Relaxed structures: CsKS

In CsKS, every S atom was replaced by Se or Te. Each began in the structure of CsKS, and the atoms and the lattice relaxed within its symmetry.

CsKS (F-43m), relaxed in r2SCAN+D3(BJ) (GPAW):
{"group": "F-43m", "cell": {"a": 7.778}, "sites": [["Cs", "4a", 0, 0, 0], ["K", "4b", 0, 0, 0.5], ["S", "4c", 0.25, 0.25, 0.25]]}

CsKSe (F-43m), relaxed in r2SCAN+D3(BJ) (GPAW):
{"group": "F-43m", "cell": {"a": 8.052}, "sites": [["Cs", "4a", 0, 0, 0], ["K", "4b", 0, 0, 0.5], ["Se", "4c", 0.25, 0.25, 0.25]]}

CsKTe (F-43m), relaxed in PBEsol (Quantum ESPRESSO):
{"group": "F-43m", "cell": {"a": 8.477}, "sites": [["Cs", "4a", 0, 0, 0], ["K", "4b", 0, 0, 0.5], ["Te", "4c", 0.25, 0.25, 0.25]]}

CsKTe (F-43m), relaxed in r2SCAN+D3(BJ) (GPAW):
{"group": "F-43m", "cell": {"a": 8.551}, "sites": [["Cs", "4a", 0, 0, 0], ["K", "4b", 0, 0, 0.5], ["Te", "4c", 0.25, 0.25, 0.25]]}

CsKSe (F-43m), held on the lattice of CsKS, relaxed in PBEsol (Quantum ESPRESSO):
{"group": "F-43m", "cell": {"a": 7.713}, "sites": [["Cs", "4a", 0, 0, 0], ["K", "4b", 0, 0, 0.5], ["Se", "4c", 0.25, 0.25, 0.25]]}

CsKSe (F-43m), held on the lattice of CsKS, relaxed in r2SCAN+D3(BJ) (GPAW):
{"group": "F-43m", "cell": {"a": 7.778}, "sites": [["Cs", "4a", 0, 0, 0], ["K", "4b", 0, 0, 0.5], ["Se", "4c", 0.25, 0.25, 0.25]]}
